Relaxed structures: Sc4CoSb

Films of Sc4CoSb were cut with (001), (010) or (110) faces. Each has the bulk's composition, and bare surfaces. Indices refer to the conventional cell of the ordered crystal (C2/c). The in-plane lattice was held at the bulk's, and all atoms relaxed.

Sc4CoSb (C2/c), relaxed in PBEsol:
{"group": "C2/c", "cell": {"a": 8.171, "b": 12.209, "c": 5.47, "beta": 112.87}, "sites": [["Co", "4e", 0, 0.0002, 0.75], ["Sb", "4e", 0, 0.3717, 0.25], ["Sc", "8f", 0.1095, 0.1654, 0.5666], ["Sc", "8f", 0.2212, 0.4264, 0.8513]]}

Sc4CoSb (C2/c), relaxed in r2SCAN+rVV10:
{"group": "C2/c", "cell": {"a": 8.235, "b": 12.317, "c": 5.556, "beta": 113.56}, "sites": [["Co", "4e", 0, 0, 0.25], ["Sb", "4e", 0, 0.3717, 0.25], ["Sc", "8f", 0.108, 0.1666, 0.5685], ["Sc", "8f", 0.2244, 0.4283, 0.8506]]}

The (001) surface of Sc4CoSb (C2/c), 12.6 Å film, relaxed in r2SCAN:
30
Lattice="7.4452 -0.0046 0 -2.8439 6.8806 0 0 0 24.9177" pbc="T T F"
Sc 5.763 1.324 6.54
Sc 4.847 5.679 6.987
Sb 1.878 5.612 7.387
Co 0.595 1.166 7.493
Sc 3.087 2.954 7.916
Sc -0.118 3.46 8.242
Sc 2.479 0.035 8.885
Sc 6.741 0.596 9.428
Co 1.547 2.241 9.879
Sb 5.16 4.782 9.956
Sc 2.148 4.756 10.416
Sc 3.939 2.159 10.845
Sc -0.307 3.165 11.517
Sc 1.482 0.55 11.908
Sb 5.945 0.569 12.459
Co 2.123 3.127 12.459
Sc 4.26 4.702 13.009
Sc 1.16 5.357 13.401
Sc 3.71 1.817 14.073
Sc 0.626 2.482 14.501
Co 2.721 3.997 15.039
Sb -1.093 6.568 14.962
Sc 3.379 6.703 15.49
Sc 5.116 3.976 16.032
Sc 0.96 5.07 16.676
Sc 2.649 2.301 17.002
Co 3.352 5.287 17.425
Sb -0.268 2.404 17.531
Sc -2.041 6.516 17.931
Sc 5.177 0.449 18.378

The (001) surface of Sc4CoSb (C2/c), 12.6 Å film, relaxed in PBEsol:
30
Lattice="7.3457 0.0006 0 -2.8012 6.7906 0 0 0 24.9177" pbc="T T F"
Sc 5.748 1.384 6.587
Sc 4.844 5.661 7.047
Sb 1.899 5.611 7.437
Co 0.649 1.234 7.565
Sc 3.101 2.963 7.97
Sc -0.073 3.502 8.284
Sc 2.476 0.056 8.947
Sc 6.648 0.642 9.457
Co 1.542 2.241 9.914
Sb 5.103 4.753 9.974
Sc 2.138 4.764 10.441
Sc 3.901 2.17 10.872
Sc -0.294 3.129 11.523
Sc 1.47 0.506 11.918
Sb 5.863 0.567 12.459
Co 2.091 3.092 12.459
Sc 4.244 4.652 13
Sc 1.146 5.282 13.395
Sc 3.633 1.77 14.046
Sc 0.563 2.41 14.477
Sb -1.097 6.464 14.944
Co 2.668 3.924 15.004
Sc 3.292 6.604 15.461
Sc 5.044 3.894 15.971
Sc 0.886 4.936 16.634
Sc 2.595 2.207 16.947
Co 3.258 5.133 17.353
Sb -0.311 2.308 17.48
Sc -2.035 6.357 17.871
Sc 5.064 0.362 18.331

The (001) surface of Sc4CoSb (C2/c), 12.6 Å film, relaxed in r2SCAN+rVV10:
30
Lattice="7.4082 -0.0027 0 -2.8281 6.8472 0 0 0 24.9177" pbc="T T F"
Sc 5.752 1.342 6.529
Sc 4.849 5.669 6.981
Sb 1.884 5.607 7.398
Co 0.615 1.183 7.497
Sc 3.098 2.958 7.925
Sc -0.106 3.462 8.249
Sc 2.474 0.048 8.893
Sc 6.701 0.607 9.424
Co 1.543 2.242 9.886
Sb 5.139 4.773 9.958
Sc 2.141 4.761 10.425
Sc 3.923 2.162 10.851
Sc -0.304 3.155 11.517
Sc 1.477 0.534 11.905
Sb 5.917 0.567 12.459
Co 2.111 3.113 12.459
Sc 4.254 4.684 13.012
Sc 1.152 5.33 13.401
Sc 3.682 1.801 14.067
Sc 0.599 2.458 14.492
Co 2.7 3.971 15.032
Sb -1.096 6.529 14.96
Sc 3.351 6.674 15.493
Sc 5.083 3.947 16.025
Sc 0.943 5.03 16.669
Sc 2.631 2.261 16.993
Co 3.325 5.233 17.42
Sb -0.28 2.372 17.52
Sc -2.035 6.455 17.936
Sc 5.137 0.423 18.388

The (010) surface of Sc4CoSb (C2/c), 12.2 Å film, relaxed in r2SCAN:
24
Lattice="7.9005 0.0049 0 -1.5898 5.3459 0 0 0 23.1559" pbc="T T F"
Sc 4.81 0.275 6.496
Sc 2.296 2.403 6.496
Sb -0.397 1.336 6.83
Sc 5.125 3.266 7.662
Sc 0.39 4.758 7.662
Co 3.553 1.339 8.433
Co 2.758 4.012 8.414
Sc 5.964 0.661 9.387
Sc 1.142 2.016 9.387
Sb -1.192 4.009 10.101
Sc 3.937 2.882 10.536
Sc 1.579 5.141 10.536
Sc -0.014 2.88 12.62
Sc 5.53 5.144 12.62
Sb 2.758 4.012 13.055
Sc 2.014 0.659 13.769
Sc 5.092 2.019 13.769
Co -0.397 1.336 14.723
Co -1.192 4.009 14.742
Sc 1.175 3.263 15.493
Sc 4.341 4.761 15.493
Sb 3.553 1.339 16.326
Sc 0.86 0.273 16.66
Sc 6.246 2.405 16.66

The (010) surface of Sc4CoSb (C2/c), 12.2 Å film, relaxed in PBEsol:
24
Lattice="7.8712 -0.0056 0 -1.5909 5.2335 0 0 0 23.1559" pbc="T T F"
Sc 4.781 0.267 6.576
Sc 2.294 2.344 6.576
Sb -0.398 1.308 6.887
Sc 5.143 3.232 7.688
Sc 0.342 4.613 7.688
Co 3.538 1.306 8.476
Co 2.742 3.922 8.465
Sc 5.974 0.668 9.435
Sc 1.102 1.943 9.435
Sb -1.193 3.925 10.121
Sc 3.92 2.829 10.533
Sc 1.565 5.015 10.533
Sc -0.015 2.832 12.623
Sc 5.5 5.013 12.623
Sb 2.742 3.922 13.035
Sc 2.038 0.671 13.721
Sc 5.037 1.941 13.721
Co -0.398 1.308 14.68
Co -1.193 3.925 14.691
Sc 1.208 3.235 15.468
Sc 4.277 4.61 15.468
Sb 3.538 1.306 16.269
Sc 0.846 0.27 16.58
Sc 6.23 2.341 16.58

The (010) surface of Sc4CoSb (C2/c), 12.2 Å film, relaxed in r2SCAN+rVV10:
24
Lattice="7.8809 -0.0049 0 -1.5925 5.323 0 0 0 23.1559" pbc="T T F"
Sc 4.796 0.269 6.507
Sc 2.289 2.387 6.507
Sb -0.398 1.331 6.858
Sc 5.11 3.255 7.672
Sc 0.382 4.725 7.672
Co 3.542 1.328 8.446
Co 2.746 3.99 8.433
Sc 5.949 0.661 9.404
Sc 1.135 1.996 9.404
Sb -1.194 3.992 10.104
Sc 3.923 2.865 10.544
Sc 1.569 5.115 10.544
Sc -0.017 2.867 12.612
Sc 5.509 5.113 12.612
Sb 2.746 3.99 13.052
Sc 2.009 0.663 13.752
Sc 5.076 1.994 13.752
Co -0.398 1.331 14.71
Co -1.194 3.992 14.723
Sc 1.17 3.257 15.484
Sc 4.323 4.723 15.484
Sb 3.542 1.328 16.298
Sc 0.855 0.272 16.649
Sc 6.229 2.385 16.649

The (110) surface of Sc4CoSb (C2/c), 12.8 Å film, relaxed in r2SCAN:
24
Lattice="5.5772 -0.015 0 -1.6455 7.2611 0 0 0 24.1736" pbc="T T F"
Sb 3.86 6.471 6.358
Sc 4.178 3.569 6.77
Sc 1.41 1.643 7.211
Sc 1.419 5.059 7.479
Sc 4.28 0.902 8.591
Co 2.866 3.146 8.784
Co 0.099 3.19 8.769
Sc 4.337 5.45 9.191
Sc 1.568 1.318 10.207
Sc 1.532 4.568 10.565
Sc 4.374 2.906 11.006
Sb 2.987 7.118 11.323
Sb 1.864 2.658 12.851
Sc 0.477 6.87 13.168
Sc 3.319 5.208 13.608
Sc 4.929 1.197 13.967
Sc 0.514 4.326 14.982
Co -0.825 6.6 15.404
Co 1.985 6.63 15.389
Sc 2.216 1.612 15.582
Sc 3.432 4.717 16.694
Sc 5.086 0.871 16.963
Sc 0.673 6.207 17.403
Sb 0.991 3.305 17.816

The (110) surface of Sc4CoSb (C2/c), 12.8 Å film, relaxed in PBEsol:
24
Lattice="5.4699 0.0027 0 -1.5911 7.1713 0 0 0 24.1736" pbc="T T F"
Sb 3.902 6.438 6.402
Sc 4.188 3.558 6.793
Sc 1.489 1.664 7.228
Sc 1.461 5.067 7.502
Sc 4.283 0.925 8.622
Co 2.886 3.148 8.808
Co 0.17 3.175 8.799
Sc -1.157 5.402 9.223
Sc 1.623 1.292 10.217
Sc 1.565 4.532 10.571
Sc 4.366 2.895 11.067
Sb 2.974 7.052 11.335
Sb 1.814 2.625 12.838
Sc 0.422 6.781 13.106
Sc 3.224 5.145 13.603
Sc 4.757 1.214 13.957
Sc 0.475 4.272 14.951
Co -0.852 6.5 15.375
Co 1.903 6.528 15.366
Sc 2.097 1.581 15.551
Sc 3.327 4.61 16.672
Sc 4.891 0.841 16.945
Sc 0.6 6.119 17.381
Sb 0.886 3.239 17.772

The (110) surface of Sc4CoSb (C2/c), 12.8 Å film, relaxed in r2SCAN+rVV10:
24
Lattice="5.5561 -0.0101 0 -1.6331 7.226 0 0 0 24.1736" pbc="T T F"
Sb 3.863 6.451 6.368
Sc 4.175 3.555 6.776
Sc 1.422 1.64 7.218
Sc 1.42 5.055 7.484
Sc 4.277 0.904 8.603
Co 2.867 3.141 8.795
Co 0.111 3.18 8.779
Sc -1.223 5.441 9.201
Sc 1.579 1.304 10.212
Sc 1.536 4.556 10.568
Sc 4.373 2.901 11.021
Sb 2.987 7.089 11.329
Sb 1.854 2.645 12.844
Sc 0.468 6.834 13.152
Sc 3.305 5.179 13.605
Sc 4.895 1.205 13.962
Sc 0.508 4.304 14.972
Co -0.826 6.564 15.395
Co 1.974 6.594 15.379
Sc 2.198 1.604 15.571
Sc 3.421 4.68 16.689
Sc 5.052 0.868 16.956
Sc 0.666 6.18 17.398
Sb 0.978 3.283 17.806
